Relaxed structures: Hf2Zr2S3Se5

Biaxial strain was applied to Hf2Zr2S3Se5 in the (0001) plane. Positive strain is tensile. The atoms and the rest of the lattice relaxed, so that the only stress is the imposed one.

Hf2Zr2S3Se5 (P3m1), relaxed in r2SCAN+D3(BJ) (our DFT code):
{"group": "P3m1", "cell": {"a": 3.723, "c": 24.285}, "sites": [["Hf", "1a", 0, 0, 0.5038], ["Hf", "1a", 0, 0, 0.9974], ["S", "1b", "1/3", "2/3", 0.5602], ["S", "1c", "2/3", "1/3", 0.1878], ["S", "1c", "2/3", "1/3", 0.941], ["Se", "1b", "1/3", "2/3", 0.0629], ["Se", "1b", "1/3", "2/3", 0.3117], ["Se", "1b", "1/3", "2/3", 0.8162], ["Se", "1c", "2/3", "1/3", 0.4383], ["Se", "1c", "2/3", "1/3", 0.685], ["Zr", "1a", 0, 0, 0.245], ["Zr", "1a", 0, 0, 0.7506]]}

Hf2Zr2S3Se5 (P3m1), relaxed in rVV10 (our DFT code):
{"group": "P3m1", "cell": {"a": 3.762, "c": 24.253}, "sites": [["Hf", "1a", 0, 0, 0.504], ["Hf", "1a", 0, 0, 0.9972], ["S", "1b", "1/3", "2/3", 0.5611], ["S", "1c", "2/3", "1/3", 0.1869], ["S", "1c", "2/3", "1/3", 0.9402], ["Se", "1b", "1/3", "2/3", 0.0643], ["Se", "1b", "1/3", "2/3", 0.3128], ["Se", "1b", "1/3", "2/3", 0.8175], ["Se", "1c", "2/3", "1/3", 0.4369], ["Se", "1c", "2/3", "1/3", 0.6837], ["Zr", "1a", 0, 0, 0.2447], ["Zr", "1a", 0, 0, 0.7506]]}

Hf2Zr2S3Se5 (P3m1), relaxed in HSE06+D3(BJ) (our DFT code):
{"group": "P3m1", "cell": {"a": 3.674, "c": 23.409}, "sites": [["Hf", "1a", 0, 0, 0.5036], ["Hf", "1a", 0, 0, 0.9976], ["S", "1b", "1/3", "2/3", 0.5628], ["S", "1c", "2/3", "1/3", 0.1856], ["S", "1c", "2/3", "1/3", 0.9384], ["Se", "1b", "1/3", "2/3", 0.066], ["Se", "1b", "1/3", "2/3", 0.3144], ["Se", "1b", "1/3", "2/3", 0.8187], ["Se", "1c", "2/3", "1/3", 0.4351], ["Se", "1c", "2/3", "1/3", 0.6823], ["Zr", "1a", 0, 0, 0.2452], ["Zr", "1a", 0, 0, 0.7505]]}

Hf2Zr2S3Se5 (P3m1), relaxed in rev-vdW-DF2 (CP2K):
{"group": "P3m1", "cell": {"a": 3.707, "c": 24.096}, "sites": [["Hf", "1a", 0, 0, 0.5045], ["Hf", "1a", 0, 0, 0.9971], ["S", "1b", "1/3", "2/3", 0.5616], ["S", "1c", "2/3", "1/3", 0.186], ["S", "1c", "2/3", "1/3", 0.94], ["Se", "1b", "1/3", "2/3", 0.0642], ["Se", "1b", "1/3", "2/3", 0.3127], ["Se", "1b", "1/3", "2/3", 0.8181], ["Se", "1c", "2/3", "1/3", 0.4374], ["Se", "1c", "2/3", "1/3", 0.6834], ["Zr", "1a", 0, 0, 0.2442], ["Zr", "1a", 0, 0, 0.7508]]}

Hf2Zr2S3Se5 (P3m1), -1.5% biaxial strain in the (0001) plane, relaxed in r2SCAN+D3(BJ) (our DFT code):
{"group": "P3m1", "cell": {"a": 3.668, "c": 24.443}, "sites": [["Hf", "1a", 0, 0, 0.5038], ["Hf", "1a", 0, 0, 0.9974], ["S", "1b", "1/3", "2/3", 0.5609], ["S", "1c", "2/3", "1/3", 0.1871], ["S", "1c", "2/3", "1/3", 0.9404], ["Se", "1b", "1/3", "2/3", 0.0634], ["Se", "1b", "1/3", "2/3", 0.3122], ["Se", "1b", "1/3", "2/3", 0.8168], ["Se", "1c", "2/3", "1/3", 0.4378], ["Se", "1c", "2/3", "1/3", 0.6845], ["Zr", "1a", 0, 0, 0.2451], ["Zr", "1a", 0, 0, 0.7506]]}

Hf2Zr2S3Se5 (P3m1), -1.5% biaxial strain in the (0001) plane, relaxed in rVV10 (our DFT code):
{"group": "P3m1", "cell": {"a": 3.705, "c": 24.454}, "sites": [["Hf", "1a", 0, 0, 0.504], ["Hf", "1a", 0, 0, 0.9973], ["S", "1b", "1/3", "2/3", 0.5617], ["S", "1c", "2/3", "1/3", 0.1863], ["S", "1c", "2/3", "1/3", 0.9396], ["Se", "1b", "1/3", "2/3", 0.0647], ["Se", "1b", "1/3", "2/3", 0.3132], ["Se", "1b", "1/3", "2/3", 0.818], ["Se", "1c", "2/3", "1/3", 0.4366], ["Se", "1c", "2/3", "1/3", 0.6833], ["Zr", "1a", 0, 0, 0.2447], ["Zr", "1a", 0, 0, 0.7506]]}

Hf2Zr2S3Se5 (P3m1), -1.5% biaxial strain in the (0001) plane, relaxed in HSE06+D3(BJ) (our DFT code):
{"group": "P3m1", "cell": {"a": 3.619, "c": 23.539}, "sites": [["Hf", "1a", 0, 0, 0.5036], ["Hf", "1a", 0, 0, 0.9977], ["S", "1b", "1/3", "2/3", 0.5635], ["S", "1c", "2/3", "1/3", 0.1848], ["S", "1c", "2/3", "1/3", 0.9377], ["Se", "1b", "1/3", "2/3", 0.0666], ["Se", "1b", "1/3", "2/3", 0.315], ["Se", "1b", "1/3", "2/3", 0.8193], ["Se", "1c", "2/3", "1/3", 0.4346], ["Se", "1c", "2/3", "1/3", 0.6816], ["Zr", "1a", 0, 0, 0.2452], ["Zr", "1a", 0, 0, 0.7505]]}

Hf2Zr2S3Se5 (P3m1), -1.5% biaxial strain in the (0001) plane, relaxed in rev-vdW-DF2 (CP2K):
{"group": "P3m1", "cell": {"a": 3.652, "c": 24.29}, "sites": [["Hf", "1a", 0, 0, 0.5044], ["Hf", "1a", 0, 0, 0.9973], ["S", "1b", "1/3", "2/3", 0.5622], ["S", "1c", "2/3", "1/3", 0.1853], ["S", "1c", "2/3", "1/3", 0.9395], ["Se", "1b", "1/3", "2/3", 0.0646], ["Se", "1b", "1/3", "2/3", 0.3131], ["Se", "1b", "1/3", "2/3", 0.8188], ["Se", "1c", "2/3", "1/3", 0.437], ["Se", "1c", "2/3", "1/3", 0.6828], ["Zr", "1a", 0, 0, 0.2442], ["Zr", "1a", 0, 0, 0.7508]]}

Hf2Zr2S3Se5 (P3m1), +1.5% biaxial strain in the (0001) plane, relaxed in r2SCAN+D3(BJ) (our DFT code):
{"group": "P3m1", "cell": {"a": 3.779, "c": 24.115}, "sites": [["Hf", "1a", 0, 0, 0.5038], ["Hf", "1a", 0, 0, 0.9974], ["S", "1b", "1/3", "2/3", 0.5595], ["S", "1c", "2/3", "1/3", 0.1885], ["S", "1c", "2/3", "1/3", 0.9417], ["Se", "1b", "1/3", "2/3", 0.0624], ["Se", "1b", "1/3", "2/3", 0.3111], ["Se", "1b", "1/3", "2/3", 0.8156], ["Se", "1c", "2/3", "1/3", 0.4388], ["Se", "1c", "2/3", "1/3", 0.6855], ["Zr", "1a", 0, 0, 0.245], ["Zr", "1a", 0, 0, 0.7506]]}

Hf2Zr2S3Se5 (P3m1), +1.5% biaxial strain in the (0001) plane, relaxed in rVV10 (our DFT code):
{"group": "P3m1", "cell": {"a": 3.818, "c": 24.054}, "sites": [["Hf", "1a", 0, 0, 0.504], ["Hf", "1a", 0, 0, 0.9972], ["S", "1b", "1/3", "2/3", 0.5604], ["S", "1c", "2/3", "1/3", 0.1876], ["S", "1c", "2/3", "1/3", 0.9408], ["Se", "1b", "1/3", "2/3", 0.0639], ["Se", "1b", "1/3", "2/3", 0.3124], ["Se", "1b", "1/3", "2/3", 0.817], ["Se", "1c", "2/3", "1/3", 0.4373], ["Se", "1c", "2/3", "1/3", 0.6842], ["Zr", "1a", 0, 0, 0.2446], ["Zr", "1a", 0, 0, 0.7506]]}

Hf2Zr2S3Se5 (P3m1), +1.5% biaxial strain in the (0001) plane, relaxed in HSE06+D3(BJ) (our DFT code):
{"group": "P3m1", "cell": {"a": 3.729, "c": 23.258}, "sites": [["Hf", "1a", 0, 0, 0.5036], ["Hf", "1a", 0, 0, 0.9975], ["S", "1b", "1/3", "2/3", 0.562], ["S", "1c", "2/3", "1/3", 0.1864], ["S", "1c", "2/3", "1/3", 0.939], ["Se", "1b", "1/3", "2/3", 0.0654], ["Se", "1b", "1/3", "2/3", 0.3138], ["Se", "1b", "1/3", "2/3", 0.8181], ["Se", "1c", "2/3", "1/3", 0.4356], ["Se", "1c", "2/3", "1/3", 0.6829], ["Zr", "1a", 0, 0, 0.2452], ["Zr", "1a", 0, 0, 0.7505]]}

Hf2Zr2S3Se5 (P3m1), +1.5% biaxial strain in the (0001) plane, relaxed in rev-vdW-DF2 (CP2K):
{"group": "P3m1", "cell": {"a": 3.763, "c": 23.909}, "sites": [["Hf", "1a", 0, 0, 0.5045], ["Hf", "1a", 0, 0, 0.997], ["S", "1b", "1/3", "2/3", 0.561], ["S", "1c", "2/3", "1/3", 0.1867], ["S", "1c", "2/3", "1/3", 0.9406], ["Se", "1b", "1/3", "2/3", 0.0637], ["Se", "1b", "1/3", "2/3", 0.3122], ["Se", "1b", "1/3", "2/3", 0.8176], ["Se", "1c", "2/3", "1/3", 0.4378], ["Se", "1c", "2/3", "1/3", 0.6839], ["Zr", "1a", 0, 0, 0.2441], ["Zr", "1a", 0, 0, 0.7508]]}

Hf2Zr2S3Se5 (P3m1), +3% biaxial strain in the (0001) plane, relaxed in r2SCAN+D3(BJ) (our DFT code):
{"group": "P3m1", "cell": {"a": 3.835, "c": 23.934}, "sites": [["Hf", "1a", 0, 0, 0.5038], ["Hf", "1a", 0, 0, 0.9973], ["S", "1b", "1/3", "2/3", 0.5587], ["S", "1c", "2/3", "1/3", 0.1893], ["S", "1c", "2/3", "1/3", 0.9425], ["Se", "1b", "1/3", "2/3", 0.0618], ["Se", "1b", "1/3", "2/3", 0.3106], ["Se", "1b", "1/3", "2/3", 0.8151], ["Se", "1c", "2/3", "1/3", 0.4393], ["Se", "1c", "2/3", "1/3", 0.6861], ["Zr", "1a", 0, 0, 0.2449], ["Zr", "1a", 0, 0, 0.7506]]}

Hf2Zr2S3Se5 (P3m1), +3% biaxial strain in the (0001) plane, relaxed in rVV10 (our DFT code):
{"group": "P3m1", "cell": {"a": 3.875, "c": 23.844}, "sites": [["Hf", "1a", 0, 0, 0.504], ["Hf", "1a", 0, 0, 0.9971], ["S", "1b", "1/3", "2/3", 0.5597], ["S", "1c", "2/3", "1/3", 0.1883], ["S", "1c", "2/3", "1/3", 0.9415], ["Se", "1b", "1/3", "2/3", 0.0634], ["Se", "1b", "1/3", "2/3", 0.3119], ["Se", "1b", "1/3", "2/3", 0.8165], ["Se", "1c", "2/3", "1/3", 0.4378], ["Se", "1c", "2/3", "1/3", 0.6846], ["Zr", "1a", 0, 0, 0.2445], ["Zr", "1a", 0, 0, 0.7506]]}

Hf2Zr2S3Se5 (P3m1), +3% biaxial strain in the (0001) plane, relaxed in HSE06+D3(BJ) (our DFT code):
{"group": "P3m1", "cell": {"a": 3.785, "c": 23.091}, "sites": [["Hf", "1a", 0, 0, 0.5036], ["Hf", "1a", 0, 0, 0.9974], ["S", "1b", "1/3", "2/3", 0.5613], ["S", "1c", "2/3", "1/3", 0.1871], ["S", "1c", "2/3", "1/3", 0.9398], ["Se", "1b", "1/3", "2/3", 0.0648], ["Se", "1b", "1/3", "2/3", 0.3132], ["Se", "1b", "1/3", "2/3", 0.8176], ["Se", "1c", "2/3", "1/3", 0.4362], ["Se", "1c", "2/3", "1/3", 0.6835], ["Zr", "1a", 0, 0, 0.245], ["Zr", "1a", 0, 0, 0.7505]]}

Hf2Zr2S3Se5 (P3m1), +3% biaxial strain in the (0001) plane, relaxed in rev-vdW-DF2 (CP2K):
{"group": "P3m1", "cell": {"a": 3.819, "c": 23.71}, "sites": [["Hf", "1a", 0, 0, 0.5044], ["Hf", "1a", 0, 0, 0.9971], ["S", "1b", "1/3", "2/3", 0.5601], ["S", "1c", "2/3", "1/3", 0.1874], ["S", "1c", "2/3", "1/3", 0.9414], ["Se", "1b", "1/3", "2/3", 0.0634], ["Se", "1b", "1/3", "2/3", 0.3118], ["Se", "1b", "1/3", "2/3", 0.8172], ["Se", "1c", "2/3", "1/3", 0.438], ["Se", "1c", "2/3", "1/3", 0.6843], ["Zr", "1a", 0, 0, 0.2441], ["Zr", "1a", 0, 0, 0.7508]]}

Hf2Zr2S3Se5 (P3m1), +3% biaxial strain in the (0001) plane, other dimensions held, relaxed in r2SCAN+D3(BJ) (our DFT code):
{"group": "P3m1", "cell": {"a": 3.835, "c": 24.281}, "sites": [["Hf", "1a", 0, 0, 0.5037], ["Hf", "1a", 0, 0, 0.9974], ["S", "1b", "1/3", "2/3", 0.558], ["S", "1c", "2/3", "1/3", 0.19], ["S", "1c", "2/3", "1/3", 0.9432], ["Se", "1b", "1/3", "2/3", 0.0611], ["Se", "1b", "1/3", "2/3", 0.3098], ["Se", "1b", "1/3", "2/3", 0.8143], ["Se", "1c", "2/3", "1/3", 0.4401], ["Se", "1c", "2/3", "1/3", 0.6869], ["Zr", "1a", 0, 0, 0.245], ["Zr", "1a", 0, 0, 0.7506]]}

Hf2Zr2S3Se5 (P3m1), +3% biaxial strain in the (0001) plane, other dimensions held, relaxed in rVV10 (our DFT code):
{"group": "P3m1", "cell": {"a": 3.875, "c": 24.253}, "sites": [["Hf", "1a", 0, 0, 0.5039], ["Hf", "1a", 0, 0, 0.9972], ["S", "1b", "1/3", "2/3", 0.5588], ["S", "1c", "2/3", "1/3", 0.1892], ["S", "1c", "2/3", "1/3", 0.9424], ["Se", "1b", "1/3", "2/3", 0.0625], ["Se", "1b", "1/3", "2/3", 0.311], ["Se", "1b", "1/3", "2/3", 0.8156], ["Se", "1c", "2/3", "1/3", 0.4386], ["Se", "1c", "2/3", "1/3", 0.6856], ["Zr", "1a", 0, 0, 0.2446], ["Zr", "1a", 0, 0, 0.7506]]}

Hf2Zr2S3Se5 (P3m1), +3% biaxial strain in the (0001) plane, other dimensions held, relaxed in HSE06+D3(BJ) (our DFT code):
{"group": "P3m1", "cell": {"a": 3.785, "c": 23.412}, "sites": [["Hf", "1a", 0, 0, 0.5036], ["Hf", "1a", 0, 0, 0.9975], ["S", "1b", "1/3", "2/3", 0.5606], ["S", "1c", "2/3", "1/3", 0.1878], ["S", "1c", "2/3", "1/3", 0.9404], ["Se", "1b", "1/3", "2/3", 0.0641], ["Se", "1b", "1/3", "2/3", 0.3125], ["Se", "1b", "1/3", "2/3", 0.8168], ["Se", "1c", "2/3", "1/3", 0.437], ["Se", "1c", "2/3", "1/3", 0.6842], ["Zr", "1a", 0, 0, 0.2451], ["Zr", "1a", 0, 0, 0.7505]]}

Hf2Zr2S3Se5 (P3m1), +3% biaxial strain in the (0001) plane, other dimensions held, relaxed in rev-vdW-DF2 (CP2K):
{"group": "P3m1", "cell": {"a": 3.819, "c": 24.092}, "sites": [["Hf", "1a", 0, 0, 0.505], ["Hf", "1a", 0, 0, 0.997], ["S", "1b", "1/3", "2/3", 0.5599], ["S", "1c", "2/3", "1/3", 0.1879], ["S", "1c", "2/3", "1/3", 0.942], ["Se", "1b", "1/3", "2/3", 0.0624], ["Se", "1b", "1/3", "2/3", 0.3107], ["Se", "1b", "1/3", "2/3", 0.8161], ["Se", "1c", "2/3", "1/3", 0.4395], ["Se", "1c", "2/3", "1/3", 0.6851], ["Zr", "1a", 0, 0, 0.2438], ["Zr", "1a", 0, 0, 0.7506]]}
